Relaxed structures: TiMo2N3

The Ti and Mo atoms of TiMo2N3 were arranged in different patterns on the sites that they share. All patterns used one cell of 12 atoms with 6 of these sites, and the atoms and the lattice relaxed.

TiMo2N3 (P-6m2), unstable to distortion according to a learned potential, relaxed in PBE:
{"group": "P-6m2", "cell": {"a": 2.873, "c": 16.726}, "sites": [["Mo", "2g", 0, 0, 0.0847], ["Mo", "2g", 0, 0, 0.2545], ["N", "1c", "1/3", "2/3", 0], ["N", "1f", "2/3", "1/3", 0.5], ["N", "2h", "1/3", "2/3", 0.34], ["N", "2i", "2/3", "1/3", 0.1691], ["Ti", "2g", 0, 0, 0.4198]]}
